Crystal record: LaRu2GeAs (I4mm)

This crystal was built from SrRu2GeAs (I4mm) by replacing Sr by La.

Method
We optimised the atoms and lattice with plane-wave r2SCAN, keeping the symmetry. For comparison we relaxed it with the hybrid HSE06.

Computing times, on virtual CPUs of a shared AMD EPYC server
Method | k-points | One run
r2SCAN | 9×9×9 | 57 s on 1 CPU
r2SCAN+SOC | 9×9×9 | 2.5 min on 1 CPU
HSE06 | 7×7×7 | 53 s on 4 CPUs
HISS | 7×7×7 | 55 s on 4 CPUs
One run is the wall time to compute the 5-atom cell from scratch, at fixed geometry with those k-points, plus any analysis of its bands, orbitals and charges, which differs between methods.

The plasma energy is the unscreened one, from the bands' slopes on the Fermi surface, which was sampled on a fine grid of its own, and not on the k-mesh. It is not the plasmon's energy, which is shifted by transitions between bands. Among metals that have been measured, Drude fits to optical data mostly come within 10% of such values for simple and noble metals. They are up to about 40% lower for transition metals and their compounds, and lower still for strongly correlated ones. The mean over directions is a root mean square, and can be far from the value in any one direction: here the values in the basal plane and along c differ by a factor of up to 1.7. The resistivity is only the part that phonons cause in a perfect, ordered crystal, by the Boltzmann equation with harmonic phonons and no thermal expansion. In tests, half of 74 compounds measured 1.1 to 2 times r2SCAN's value, or 1.2 to 2.1 times PBEsol's, in part from their defects. A quarter measured more, carbides often several times as much, and a few about a third less than was computed. The mean over directions is the inverse of the mean conductivity, and is near a polycrystal's value. HSE06 tends to make a metal's bands too wide and its moments too large, so a GGA is often nearer to measurement.

Structure
The crystal is tetragonal (I4mm). Its primitive cell in fractional coordinates:
a, b, c = 4.26, 4.26, 5.975 Å; α, β, γ = 110.89°, 110.89°, 90°
Ge 0.6365 0.6365 0.273
As 0.3653 0.3653 0.7306
La 0.9991 0.9991 0.9983
Ru 0.7519 0.2519 0.5039
Ru 0.2519 0.7519 0.5039

Properties
Formation energy (eV/atom): r2SCAN gives −0.834, HSE06 gives −0.945
Volume per atom (Å³): r2SCAN gives 18.73, HSE06 gives 18.42
Resistivity from phonons at 300 K (mean over directions), in μΩ cm: r2SCAN gives 27.3
Drude plasma energy (mean over directions), in eV: r2SCAN gives 3.91

It has no band gap in r2SCAN, and the states at the Fermi level are mainly Ru d and La d. It has none in HSE06 or HISS either.

Stability
At 0 K, r2SCAN finds no imaginary vibration in a supercell of 135 atoms.